Crystal record: Lu2MnNi3Ge4 (C222)

Lu2MnNi3Ge4 was derived from LuMn2Ge2 (I4/mmm) by replacing 75% of the Mn by Ni in an ordered pattern.

Method
We optimised the atoms and lattice with plane-wave PBEsol, keeping the symmetry. For comparison we relaxed it with the machine-learned potential SevenNet-0 and r2SCAN.

Computing times, on virtual CPUs of a shared AMD EPYC server
Method | k-points | One run
PBEsol | 6×5×6 | 65 s on 1 CPU
r2SCAN | 6×5×6 | 54 s on 1 CPU
SevenNet-0 | n/a | under 1 s on 1 CPU
PBEsol+DMFT (w2dynamics) | 8×6×8 | not given
One run is the wall time to compute the 10-atom cell from scratch, at fixed geometry with those k-points, plus any analysis of its bands, orbitals and charges, which differs between methods. DMFT's k-points and times are for primitive cells, which can have fewer atoms, and one run covers its bands and all the iterations of its loop.

The properties listed below are for a state with no moment on Mn or Ni. The formation energy's elemental references include antiferromagnetic fcc Mn. The density of states is a broadened average over interpolated bands, and can be 20% or more from the value at the Fermi level itself. A review of the runs doubts the volume per atom, formation energy, bulk modulus, shear modulus and density of states from r2SCAN, as a missing or small moment may come from starting with too little spin, or none.

Properties
Property | Method and value
Formation energy (eV/atom) | PBEsol gives −0.617, SevenNet-0 gives −0.612, r2SCAN gives −0.549
Volume per atom (Å³) | PBEsol gives 15.21, SevenNet-0 gives 15.90, r2SCAN gives 15.44
Bulk modulus (GPa) | PBEsol gives 139, SevenNet-0 gives 117, r2SCAN gives 138
Density of states within 0.4 eV of E_F (states/eV per atom) | PBEsol gives 0.63, r2SCAN gives 0.55
Shear modulus (GPa) | PBEsol gives 62, SevenNet-0 gives 30, r2SCAN gives 65

It has no band gap in PBEsol. Dynamical mean-field theory (PBEsol+DMFT in w2dynamics; U = 6 eV and J = 0.76 eV on Mn d; U = 8.5 eV and J = 0.93 eV on Ni d; no 4f states) describes the paramagnet at 600 K. Such results depend on U and J. The paramagnet is a Fermi liquid. It has a mass enhancement of 1.4 and unscreened d moments of up to 0.9 μB.

Stability
At 0 K, PBEsol finds no imaginary vibration at the zone centre. Its PBEsol energy of mixing from LuMn2Ge2 and LuNi2Ge2 in the I4/mmm structure is +16 meV/atom.

Structure
data_Lu2MnNi3Ge4
_symmetry_space_group_name_H-M 'C222'
_symmetry_Int_Tables_number 21
_cell_length_a 5.555
_cell_length_b 9.853
_cell_length_c 5.557
_cell_angle_alpha 90
_cell_angle_beta 90
_cell_angle_gamma 90
loop_
_atom_site_label
_atom_site_fract_x
_atom_site_fract_y
_atom_site_fract_z
Ni1 0 0.5 0
Ni2 0 0 0.5
Mn1 0 0 0
Ni3 0 0.5 0.5
Ge1 0.248 0.1245 0.2486
Lu1 0.25 0.25 0.7479